Relaxed structures: ScGaO3

Biaxial strain was applied to ScGaO3 in the (010) plane. Positive strain is tensile. Indices refer to the conventional cell of the ordered crystal (Cm). The atoms and the rest of the lattice relaxed, so that the only stress is the imposed one.

ScGaO3 (Cm), relaxed in r2SCAN:
{"group": "Cm", "cell": {"a": 11.833, "b": 3.094, "c": 6.409, "beta": 106.71}, "sites": [["Ga", "2a", 0.1498, 0.5, 0.3192], ["Ga", "2a", 0.387, 0.5, 0.1872], ["O", "2a", 0.0243, 0.5, 0.7777], ["O", "2a", 0.1635, 0, 0.5278], ["O", "2a", 0.1771, 0, 0.1485], ["O", "2a", 0.2998, 0.5, 0.8829], ["O", "2a", 0.3385, 0.5, 0.445], ["O", "2a", 0.4768, 0, 0.2178], ["Sc", "2a", 0.1325, 0, 0.8259], ["Sc", "2a", 0.3508, 0, 0.6679]]}

ScGaO3 (Cm), relaxed in r2SCAN+D3(BJ):
{"group": "Cm", "cell": {"a": 11.764, "b": 3.084, "c": 6.399, "beta": 106.67}, "sites": [["Ga", "2a", 0.1496, 0.5, 0.3193], ["Ga", "2a", 0.3858, 0.5, 0.1864], ["O", "2a", 0.0245, 0.5, 0.7801], ["O", "2a", 0.1623, 0, 0.5266], ["O", "2a", 0.1795, 0, 0.1494], ["O", "2a", 0.2988, 0.5, 0.8816], ["O", "2a", 0.3393, 0.5, 0.4464], ["O", "2a", 0.4763, 0, 0.2156], ["Sc", "2a", 0.1331, 0, 0.8265], ["Sc", "2a", 0.3509, 0, 0.6681]]}

ScGaO3 (Cm), -0.8% biaxial strain in the (010) plane, relaxed in r2SCAN:
{"group": "Cm", "cell": {"a": 11.739, "b": 3.107, "c": 6.357, "beta": 106.71}, "sites": [["Ga", "2a", 0.15, 0.5, 0.3189], ["Ga", "2a", 0.3869, 0.5, 0.1869], ["O", "2a", 0.0243, 0.5, 0.7798], ["O", "2a", 0.1622, 0, 0.5265], ["O", "2a", 0.1794, 0, 0.1494], ["O", "2a", 0.2992, 0.5, 0.8816], ["O", "2a", 0.339, 0.5, 0.4464], ["O", "2a", 0.4766, 0, 0.2161], ["Sc", "2a", 0.1319, 0, 0.8257], ["Sc", "2a", 0.3505, 0, 0.6688]]}

ScGaO3 (Cm), -0.8% biaxial strain in the (010) plane, relaxed in PBE:
{"group": "Cm", "cell": {"a": 11.911, "b": 3.144, "c": 6.396, "beta": 106.65}, "sites": [["Ga", "2a", 0.1506, 0.5, 0.3191], ["Ga", "2a", 0.3879, 0.5, 0.1874], ["O", "2a", 0.0237, 0.5, 0.7764], ["O", "2a", 0.1639, 0, 0.5291], ["O", "2a", 0.1777, 0, 0.1471], ["O", "2a", 0.3005, 0.5, 0.8814], ["O", "2a", 0.3389, 0.5, 0.4477], ["O", "2a", 0.4772, 0, 0.2181], ["Sc", "2a", 0.1292, 0, 0.8236], ["Sc", "2a", 0.3503, 0, 0.67]]}

ScGaO3 (Cm), -1.6% biaxial strain in the (010) plane, relaxed in r2SCAN:
{"group": "Cm", "cell": {"a": 11.644, "b": 3.122, "c": 6.306, "beta": 106.71}, "sites": [["Ga", "2a", 0.1503, 0.5, 0.3185], ["Ga", "2a", 0.3868, 0.5, 0.1865], ["O", "2a", 0.0245, 0.5, 0.7821], ["O", "2a", 0.1607, 0, 0.5249], ["O", "2a", 0.1819, 0, 0.1504], ["O", "2a", 0.2986, 0.5, 0.8802], ["O", "2a", 0.3395, 0.5, 0.448], ["O", "2a", 0.4763, 0, 0.2145], ["Sc", "2a", 0.1312, 0, 0.8255], ["Sc", "2a", 0.3501, 0, 0.6695]]}

ScGaO3 (Cm), -1.6% biaxial strain in the (010) plane, relaxed in PBE:
{"group": "Cm", "cell": {"a": 11.815, "b": 3.158, "c": 6.345, "beta": 106.65}, "sites": [["Ga", "2a", 0.1508, 0.5, 0.3187], ["Ga", "2a", 0.3878, 0.5, 0.1871], ["O", "2a", 0.0238, 0.5, 0.7786], ["O", "2a", 0.1626, 0, 0.5277], ["O", "2a", 0.1802, 0, 0.1481], ["O", "2a", 0.2998, 0.5, 0.8801], ["O", "2a", 0.3395, 0.5, 0.4492], ["O", "2a", 0.477, 0, 0.2161], ["Sc", "2a", 0.1287, 0, 0.8236], ["Sc", "2a", 0.35, 0, 0.6708]]}

ScGaO3 (Cm), -2.4% biaxial strain in the (010) plane, relaxed in r2SCAN:
{"group": "Cm", "cell": {"a": 11.549, "b": 3.137, "c": 6.255, "beta": 106.71}, "sites": [["Ga", "2a", 0.1505, 0.5, 0.3181], ["Ga", "2a", 0.3867, 0.5, 0.1861], ["O", "2a", 0.0246, 0.5, 0.7846], ["O", "2a", 0.1592, 0, 0.5233], ["O", "2a", 0.1846, 0, 0.1515], ["O", "2a", 0.2979, 0.5, 0.8787], ["O", "2a", 0.3402, 0.5, 0.4496], ["O", "2a", 0.4761, 0, 0.2129], ["Sc", "2a", 0.1305, 0, 0.8253], ["Sc", "2a", 0.3497, 0, 0.67]]}

ScGaO3 (Cm), -2.4% biaxial strain in the (010) plane, relaxed in PBE:
{"group": "Cm", "cell": {"a": 11.719, "b": 3.173, "c": 6.293, "beta": 106.65}, "sites": [["Ga", "2a", 0.151, 0.5, 0.3183], ["Ga", "2a", 0.3876, 0.5, 0.1868], ["O", "2a", 0.0239, 0.5, 0.7808], ["O", "2a", 0.1611, 0, 0.5261], ["O", "2a", 0.1829, 0, 0.1492], ["O", "2a", 0.299, 0.5, 0.8787], ["O", "2a", 0.3401, 0.5, 0.4508], ["O", "2a", 0.4767, 0, 0.2143], ["Sc", "2a", 0.1279, 0, 0.8234], ["Sc", "2a", 0.3496, 0, 0.6716]]}

ScGaO3 (Cm), -2.4% biaxial strain in the (010) plane, relaxed in r2SCAN+D3(BJ):
{"group": "Cm", "cell": {"a": 11.482, "b": 3.127, "c": 6.246, "beta": 106.67}, "sites": [["Ga", "2a", 0.1503, 0.5, 0.3182], ["Ga", "2a", 0.3855, 0.5, 0.1851], ["O", "2a", 0.0249, 0.5, 0.7876], ["O", "2a", 0.1579, 0, 0.522], ["O", "2a", 0.1871, 0, 0.1525], ["O", "2a", 0.2969, 0.5, 0.8771], ["O", "2a", 0.3411, 0.5, 0.4509], ["O", "2a", 0.4756, 0, 0.2107], ["Sc", "2a", 0.131, 0, 0.8259], ["Sc", "2a", 0.3497, 0, 0.67]]}

ScGaO3 (Cm), -2.4% biaxial strain in the (010) plane, other dimensions held, relaxed in r2SCAN:
{"group": "Cm", "cell": {"a": 11.549, "b": 3.094, "c": 6.255, "beta": 106.71}, "sites": [["Ga", "2a", 0.1499, 0.5, 0.3178], ["Ga", "2a", 0.3847, 0.5, 0.1857], ["O", "2a", 0.0245, 0.5, 0.787], ["O", "2a", 0.1585, 0, 0.5221], ["O", "2a", 0.1872, 0, 0.1519], ["O", "2a", 0.2964, 0.5, 0.8777], ["O", "2a", 0.3412, 0.5, 0.4512], ["O", "2a", 0.4758, 0, 0.2099], ["Sc", "2a", 0.1316, 0, 0.8253], ["Sc", "2a", 0.3501, 0, 0.6714]]}

ScGaO3 (Cm), -2.4% biaxial strain in the (010) plane, other dimensions held, relaxed in PBE:
{"group": "Cm", "cell": {"a": 11.719, "b": 3.13, "c": 6.293, "beta": 106.65}, "sites": [["Ga", "2a", 0.1504, 0.5, 0.3181], ["Ga", "2a", 0.3856, 0.5, 0.1863], ["O", "2a", 0.024, 0.5, 0.7835], ["O", "2a", 0.1604, 0, 0.5248], ["O", "2a", 0.1854, 0, 0.1499], ["O", "2a", 0.2972, 0.5, 0.8777], ["O", "2a", 0.3412, 0.5, 0.4526], ["O", "2a", 0.4763, 0, 0.2106], ["Sc", "2a", 0.1293, 0, 0.8238], ["Sc", "2a", 0.3502, 0, 0.6728]]}
